Relaxed structures: AlInGa4P4As2

In AlInGa4P4As2, one P atom in 12 (next to 1 Al and 3 Ga) was replaced by O, Si or Se. All runs used one cell of 36 atoms, in which the atoms and the lattice relaxed.

Si substituting for P (next to 1 Al and 3 Ga) in AlInGa4P4As2 (Cm), 1 in 12, relaxed in PBEsol:
36
Lattice="5.9091 5.9369 -2.8161 -5.8997 5.9281 2.8171 -0.0107 0.0009 11.2437" pbc="T T T"
As 4.065 5.939 -1.341
Ga 0.013 3.882 0.012
Ga 0.013 8.007 0.044
P -1.949 3.839 1.324
P -1.985 8.03 1.331
P 1.979 3.937 1.382
Si 1.986 7.913 1.385
In -1.972 5.93 2.744
Al 1.958 5.903 2.749
In 5.876 5.957 2.746
Ga -1.976 2.036 2.84
Ga 1.983 2.063 2.832
Ga -1.963 9.84 2.834
Ga 1.973 9.782 2.852
P 0.011 2.105 4.136
P -0.011 9.787 4.167
As -4.024 5.925 4.33
As 0.086 5.919 4.317
As 3.83 5.935 4.33
Ga -0.002 7.966 5.647
Ga -0.024 3.893 5.664
P 1.955 3.837 6.961
P -1.969 3.955 7.035
P -1.953 7.916 7.015
P 1.957 8.031 6.966
Al -1.961 5.932 8.358
In 1.969 5.935 8.378
Ga 1.942 2.028 8.46
Ga -1.981 2.068 8.473
Ga -1.964 9.798 8.469
Ga 1.967 9.839 8.462
P -0.007 1.982 9.824
P 0.003 9.879 9.809
As -3.845 5.933 9.916
As -0.101 5.95 9.927
Al -5.891 5.916 13.972

Se substituting for P (next to 1 Al and 3 Ga) in AlInGa4P4As2 (Cm), 1 in 12, relaxed in PBEsol:
36
Lattice="5.9561 5.9452 -2.7888 -5.9549 5.9428 2.7864 0.0173 -0.0023 11.1871" pbc="T T T"
As 4.06 5.92 -1.342
Ga 0.004 3.862 0.036
P -1.993 3.853 1.312
P -2.04 8.04 1.336
P 1.996 3.951 1.378
Se 1.997 7.926 1.376
Ga -1.812 2.018 2.729
In -1.984 5.936 2.735
Ga 2.025 2.079 2.846
Al 2.007 5.859 2.795
Ga -1.982 9.857 2.821
P 0.043 2.096 4.144
P -0.016 9.78 4.136
As 0.091 5.949 4.271
As 3.895 5.949 4.31
As -4.068 5.963 4.273
In 0.01 11.881 5.544
Ga 0.015 3.92 5.622
Ga 0.013 7.971 5.634
Ga -3.959 3.996 5.723
P 1.989 3.84 6.925
P 1.988 8.047 6.922
P -1.952 3.958 6.988
P -1.955 7.922 6.978
Al -1.968 5.947 8.321
In 1.99 5.948 8.316
Ga 1.968 2.029 8.418
Ga -1.977 2.074 8.439
Ga -1.974 9.81 8.419
Ga 1.997 9.851 8.411
P 0.008 1.977 9.776
P 0.019 9.915 9.754
As -3.859 5.941 9.859
As -0.081 5.921 9.869
Ga -0.142 8.01 11.125
Al -5.935 5.939 13.9
